Relaxed structures: TiO2

A uniaxial stress strained TiO2 along [110]. Positive strain is tensile. The atoms and the rest of the lattice relaxed, so that the only stress is the imposed one.

TiO2 (I41/amd), -2% uniaxial strain along [110], relaxed in PBEsol (Quantum ESPRESSO):
{"group": "Fddd", "origin": 2, "cell": {"a": 5.219, "b": 5.367, "c": 9.641}, "sites": [["O", "16g", 0.125, 0.125, 0.3312], ["Ti", "8a", 0.125, 0.125, 0.125]]}

TiO2 (I41/amd), -1% uniaxial strain along [110], relaxed in PBEsol (Quantum ESPRESSO):
{"group": "Fddd", "origin": 2, "cell": {"a": 5.272, "b": 5.346, "c": 9.594}, "sites": [["O", "16g", 0.125, 0.125, 0.3318], ["Ti", "8a", 0.125, 0.125, 0.125]]}

TiO2 (I41/amd), +1% uniaxial strain along [110], relaxed in PBEsol (Quantum ESPRESSO):
{"group": "Fddd", "origin": 2, "cell": {"a": 5.303, "b": 5.378, "c": 9.506}, "sites": [["O", "16g", 0.125, 0.125, 0.417], ["Ti", "8b", 0.125, 0.125, 0.625]]}

TiO2 (I41/amd), +2% uniaxial strain along [110], relaxed in PBEsol (Quantum ESPRESSO):
{"group": "Fddd", "origin": 2, "cell": {"a": 5.282, "b": 5.432, "c": 9.466}, "sites": [["O", "16g", 0.125, 0.125, 0.4165], ["Ti", "8b", 0.125, 0.125, 0.625]]}

TiO2 (I41/amd), +2% uniaxial strain along [110], other dimensions held, relaxed in PBEsol (Quantum ESPRESSO):
{"group": "Fddd", "origin": 2, "cell": {"a": 5.325, "b": 5.432, "c": 9.549}, "sites": [["O", "16g", 0.125, 0.125, 0.4176], ["Ti", "8b", 0.125, 0.125, 0.625]]}
